Trigonal Li4NbNi3O8 from first principles

The starting structure is Materials Project mp-754424.

VASP relaxed the atoms and the lattice in PBE+U, with PBE PAW potentials (Li_sv, O, Ni_pv, Nb_pv), a 520 eV cutoff, Gaussian smearing of 0.05 eV, U = 6.2 eV on Ni d and 5×5×5 k-points along the computed cell's own vectors. r2SCAN was run once at that geometry, with no U, from the same starting spins. The spins are collinear and spin–orbit coupling is left out, so no moment has an orbital part. An atom's moment is the part within a sphere round it, so the atoms' moments needn't add up to the cell's. In a test, such moments on V to Ni lay typically 0.2 to 0.4 μB from measured ordered moments. In a test, a search of spin orders like the one below ended with antiparallel spins for three in four known antiferromagnets, and with parallel ones for seven in eight ferromagnets.

Computing times, on virtual CPUs of a shared server
Method | k-points | Work | Runs | Total CPU time
PBE+U (VASP) | 5×5×5 | 1 cell of 16 atoms, relaxed | 8 | 2.1 h
r2SCAN (VASP) | 5×5×5 | 1 cell of 16 atoms, fixed geometry | 1 | 22 min
A total includes any relaxation, mostly from another method's geometry, and further runs for band edges, spin states, other properties or references, whose cells and meshes can differ.

In a metal, r2SCAN tends to overstate moments. The PBE+U formation energy is against the pure elements, each relaxed by the same method but with no U on Ni. It includes the fitted corrections of Wang et al. (2021) that the Materials Project uses: −0.687 eV for each O and −2.541 eV for each Ni. In a test on known compounds, such values lay typically 0.05 eV per atom from measured enthalpies, and over 0.18 in one case of ten. It doesn't show whether the crystal is stable against other compounds.

The crystal is trigonal (R-3m). Its 16-atom cell in JSON:
{"lattice_angstrom": [[2.9781, 1.7194, 4.8792], [-2.9781, 1.7194, 4.8792], [0.0, -3.4388, 4.8792]], "species": ["Li", "Li", "Li", "Li", "O", "O", "O", "O", "O", "O", "O", "O", "Ni", "Ni", "Ni", "Nb"], "fractional": [[0.5, 0.5, 0.5], [0.5, 0.0, 0.0], [0.0, 0.5, 0.0], [0.0, 0.0, 0.5], [0.262, 0.262, 0.262], [0.2411, 0.7596, 0.7596], [0.7596, 0.2411, 0.7596], [0.738, 0.738, 0.738], [0.7596, 0.7596, 0.2411], [0.7589, 0.2404, 0.2404], [0.2404, 0.7589, 0.2404], [0.2404, 0.2404, 0.7589], [0.0, 0.5, 0.5], [0.5, 0.0, 0.5], [0.5, 0.5, 0.0], [0.0, 0.0, 0.0]]}

Spin moments in μB, in the same order of atoms:
PBE+U: 0.00 0.00 0.00 0.00 −0.12 0.03 0.03 −0.12 0.03 0.03 0.03 0.03 1.67 1.67 1.67 0.04
r2SCAN: 0.00 0.00 0.00 0.00 0.00 0.09 0.09 0.00 0.09 0.09 0.09 0.09 1.44 1.44 1.44 0.01

Property | Method and value
Net spin moment of the 16-atom cell | PBE+U gives 5.00 μB, r2SCAN gives 5.00 μB
Formation energy | PBE+U gives −2.011 eV/atom
Volume | PBE+U gives 9.37 Å³ per atom

In PBE+U the state given has parallel spins, and no gap or one of under 0.1 eV. Its spins started with sizes of 1 μB on Ni and 0.6 μB on Nb. The crystal was first relaxed from a start with parallel spins, and one other pattern of signs was then tried at that geometry. The first state is the one given. The other had antiparallel spins that don't cancel, with a net moment of 1.56 μB for this cell, and lay 13 meV per atom of Ni above it. An order that wasn't tried may lie lower. The relaxation kept the symmetry of the atoms and their starting spins. Any distortions of under 0.02 Å were then averaged out.